Relaxed structures: V4CrRh

In V4CrRh, a fraction x of the V atoms was replaced by Ta. Every composition used one cell of 12 atoms with 8 of these sites, and the atoms and the lattice relaxed.

V4CrRh (P2/m), relaxed in r2SCAN:
{"group": "P2/m", "cell": {"a": 4.153, "b": 4.168, "c": 4.931, "beta": 114.88}, "sites": [["Cr", "1a", 0, 0, 0], ["Rh", "1e", 0.5, 0.5, 0], ["V", "2m", 0.3322, 0, 0.6642], ["V", "2n", 0.166, 0.5, 0.3324]]}

V4CrRh (P2/m), relaxed in PBEsol:
{"group": "P2/m", "cell": {"a": 4.133, "b": 4.141, "c": 4.895, "beta": 114.94}, "sites": [["Cr", "1a", 0, 0, 0], ["Rh", "1e", 0.5, 0.5, 0], ["V", "2m", 0.3314, 0, 0.6626], ["V", "2n", 0.1665, 0.5, 0.3335]]}

V4CrRh (P2/m), relaxed in HSE06:
{"group": "P2/m", "cell": {"a": 4.122, "b": 4.145, "c": 4.911, "beta": 114.81}, "sites": [["Cr", "1a", 0, 0, 0], ["Rh", "1e", 0.5, 0.5, 0], ["V", "2m", 0.3329, 0, 0.666], ["V", "2n", 0.1662, 0.5, 0.332]]}

TaV3CrRh (Pm), relaxed in r2SCAN:
{"group": "Pm", "cell": {"a": 4.223, "b": 4.269, "c": 5.051, "beta": 114.69}, "sites": [["Cr", "1a", 0.9938, 0, 0.9877], ["Rh", "1b", 0.4978, 0.5, 0.9956], ["Ta", "1a", 0.6643, 0, 0.3288], ["V", "1a", 0.3344, 0, 0.6686], ["V", "1b", 0.1706, 0.5, 0.3413], ["V", "1b", 0.8391, 0.5, 0.6781]]}

TaV3CrRh (Pm), relaxed in PBEsol:
{"group": "Pm", "cell": {"a": 4.201, "b": 4.246, "c": 5.012, "beta": 114.76}, "sites": [["Cr", "1a", 0.9942, 0, 0.9884], ["Rh", "1b", 0.4977, 0.5, 0.9954], ["Ta", "1a", 0.665, 0, 0.3301], ["V", "1a", 0.3337, 0, 0.6673], ["V", "1b", 0.1709, 0.5, 0.3418], ["V", "1b", 0.8386, 0.5, 0.677]]}

TaV3CrRh (Pm), relaxed in HSE06:
{"group": "Pm", "cell": {"a": 4.196, "b": 4.248, "c": 5.044, "beta": 114.57}, "sites": [["Cr", "1a", 0.9924, 0, 0.9848], ["Rh", "1b", 0.498, 0.5, 0.9958], ["Ta", "1a", 0.663, 0, 0.3259], ["V", "1a", 0.335, 0, 0.6702], ["V", "1b", 0.1721, 0.5, 0.344], ["V", "1b", 0.8395, 0.5, 0.6792]]}

Ta2V2CrRh (Pm), relaxed in r2SCAN:
{"group": "Pm", "cell": {"a": 4.322, "b": 4.332, "c": 5.157, "beta": 114.78}, "sites": [["Cr", "1a", 0.9926, 0, 0.9852], ["Rh", "1b", 0.4957, 0.5, 0.9914], ["Ta", "1a", 0.6665, 0, 0.3329], ["Ta", "1b", 0.1666, 0.5, 0.3333], ["V", "1a", 0.3378, 0, 0.6757], ["V", "1b", 0.8408, 0.5, 0.6816]]}

Ta2V2CrRh (Pm), relaxed in PBEsol:
{"group": "Pm", "cell": {"a": 4.305, "b": 4.305, "c": 5.117, "beta": 114.86}, "sites": [["Cr", "1a", 0.9929, 0, 0.9858], ["Rh", "1b", 0.4956, 0.5, 0.9912], ["Ta", "1a", 0.667, 0, 0.334], ["Ta", "1b", 0.1669, 0.5, 0.3336], ["V", "1a", 0.3372, 0, 0.6744], ["V", "1b", 0.8405, 0.5, 0.681]]}

Ta2V2CrRh (started in Pm), relaxed in HSE06:
{"group": "Amm2", "cell": {"a": 4.319, "b": 4.3, "c": 9.367}, "sites": [["Cr", "2a", 0, 0, 0.9914], ["Rh", "2b", 0.5, 0, 0.4953], ["Ta", "2a", 0, 0, 0.6658], ["Ta", "2b", 0.5, 0, 0.1671], ["V", "2a", 0, 0, 0.3392], ["V", "2b", 0.5, 0, 0.8413]]}

Ta7VCr2Rh2 (Cm), relaxed in PBEsol:
{"group": "Cm", "cell": {"a": 8.843, "b": 8.786, "c": 5.293, "beta": 114.67}, "sites": [["Cr", "2a", 0.0022, 0.5, 0.9958], ["Cr", "2a", 0.4962, 0.5, 0.9974], ["Rh", "4b", 0.2495, 0.255, 0.9984], ["Ta", "2a", 0.1696, 0, 0.679], ["Ta", "2a", 0.3289, 0.5, 0.3231], ["Ta", "2a", 0.3334, 0, 0.3246], ["Ta", "4b", 0.0807, 0.2534, 0.3233], ["Ta", "4b", 0.4212, 0.2506, 0.6847], ["V", "2a", 0.167, 0.5, 0.6674]]}

Ta7VCr2Rh2 (Cm), relaxed in HSE06:
{"group": "Cm", "cell": {"a": 8.826, "b": 8.824, "c": 5.351, "beta": 114.34}, "sites": [["Cr", "2a", 0.002, 0.5, 0.9946], ["Cr", "2a", 0.4956, 0.5, 0.9961], ["Rh", "4b", 0.2496, 0.2529, 0.9989], ["Ta", "2a", 0.1699, 0, 0.6809], ["Ta", "2a", 0.3271, 0.5, 0.3182], ["Ta", "2a", 0.3337, 0, 0.3228], ["Ta", "4b", 0.0807, 0.253, 0.3231], ["Ta", "4b", 0.4216, 0.2508, 0.6863], ["V", "2a", 0.168, 0.5, 0.6709]]}

Ta4CrRh (P2/m), relaxed in r2SCAN:
{"group": "P2/m", "cell": {"a": 4.452, "b": 4.452, "c": 5.397, "beta": 114.32}, "sites": [["Cr", "1a", 0, 0, 0], ["Rh", "1e", 0.5, 0.5, 0], ["Ta", "2m", 0.3395, 0, 0.679], ["Ta", "2n", 0.1588, 0.5, 0.3178]]}

Ta4CrRh (P2/m), relaxed in PBEsol:
{"group": "P2/m", "cell": {"a": 4.44, "b": 4.427, "c": 5.351, "beta": 114.5}, "sites": [["Cr", "1a", 0, 0, 0], ["Rh", "1e", 0.5, 0.5, 0], ["Ta", "2m", 0.339, 0, 0.6779], ["Ta", "2n", 0.1588, 0.5, 0.318]]}

Ta4CrRh (P2/m), relaxed in HSE06:
{"group": "P2/m", "cell": {"a": 4.431, "b": 4.442, "c": 5.421, "beta": 114.11}, "sites": [["Cr", "1a", 0, 0, 0], ["Rh", "1e", 0.5, 0.5, 0], ["Ta", "2m", 0.3407, 0, 0.6816], ["Ta", "2n", 0.1586, 0.5, 0.3172]]}
